LaBMnO5 (P31)

The starting structure is that of LaBSiO5 (P31), with Si replaced by Mn.

Method
VASP relaxed the atoms and the lattice in PBE+U, with PBE PAW potentials (B, O, Mn_pv, La), a 520 eV cutoff, Gaussian smearing of 0.05 eV, U = 3.9 eV on Mn d and 4×4×3 k-points along the computed cell's own vectors. r2SCAN was run once at that geometry, with no U, from the same starting spins. The spins are collinear and spin–orbit coupling is left out, so no moment has an orbital part. An atom's moment is the part within a sphere round it, so the atoms' moments needn't add up to the cell's. In a test, such moments on V to Ni lay typically 0.2 to 0.4 μB from measured ordered moments. In a test, a search of spin orders like the one below ended with antiparallel spins for three in four known antiferromagnets, and with parallel ones for seven in eight ferromagnets.

Computing times, on virtual CPUs of a shared Intel Xeon server
Method | k-points | Work | Runs | Total CPU time
PBE+U (VASP) | 4×4×3 | 1 cell of 24 atoms, relaxed | 4 | 1.7 h
r2SCAN (VASP) | 4×4×3 | 1 cell of 24 atoms, fixed geometry | 1 | 65 min
A total includes any relaxation, mostly from another method's geometry, and further runs for band edges, spin states, other properties or references, whose cells and meshes can differ.

The PBE+U formation energy is against the pure elements, each relaxed by the same method but with no U on Mn. It includes the fitted corrections of Wang et al. (2021) that the Materials Project uses: −0.687 eV for each O and −1.668 eV for each Mn. In a test on known compounds, such values lay typically 0.05 eV per atom from measured enthalpies, and over 0.18 in one case of ten. It doesn't show whether the crystal is stable against other compounds.

Structure
The crystal is trigonal, P31 (No. 144), with a = 7.056 Å, c = 6.949 Å. These and the sites are of the conventional cell, and the computed one has 24 atoms.

Element | Site | Position | Spin moment in PBE+U (μB) | Spin moment in r2SCAN (μB)
B | 3a | 0.2176, 0.5682, 0.1948 | 0.01 | 0.01
O | 3a | 0.4656, 0.1971, 0.1447 | −0.04 | 0.02
O | 3a | 0.1789, 0.0599, 0.5214 | −0.06 | 0.00
O | 3a | 0.2012, 0.3506, 0.1593 | −0.02 | 0.02
O | 3a | 0.5316, 0.0143, 0.8284 | −0.02 | 0.01
O | 3a | 0.3761, 0.7347, 0.0639 | 0.00 | 0.00
Mn | 3a | 0.3204, 0.2376, 0.3299 | 3.01 | 2.77
La | 3a | 0.7383, 0.0774, 0.1629 | 0.02 | 0.02

Results
Net spin moment of the 24-atom cell: PBE+U gives 9.00 μB, r2SCAN gives 9.00 μB
Formation energy: PBE+U gives −2.768 eV/atom
Volume: PBE+U gives 12.49 Å³ per atom

In PBE+U the state given has parallel spins, and a gap at the computed k-points. Its spins started with sizes of 5 μB on Mn. The crystal was first relaxed from a start with parallel spins, and one other pattern of signs was then tried at that geometry. The first state is the one given. The other had antiparallel spins that don't cancel, with a net moment of 3.00 μB for this cell, and lay 8 meV per atom of Mn above it. So small a difference leaves the true order open. The relaxation kept the symmetry of the atoms and their starting spins. Any distortions of under 0.02 Å were then averaged out.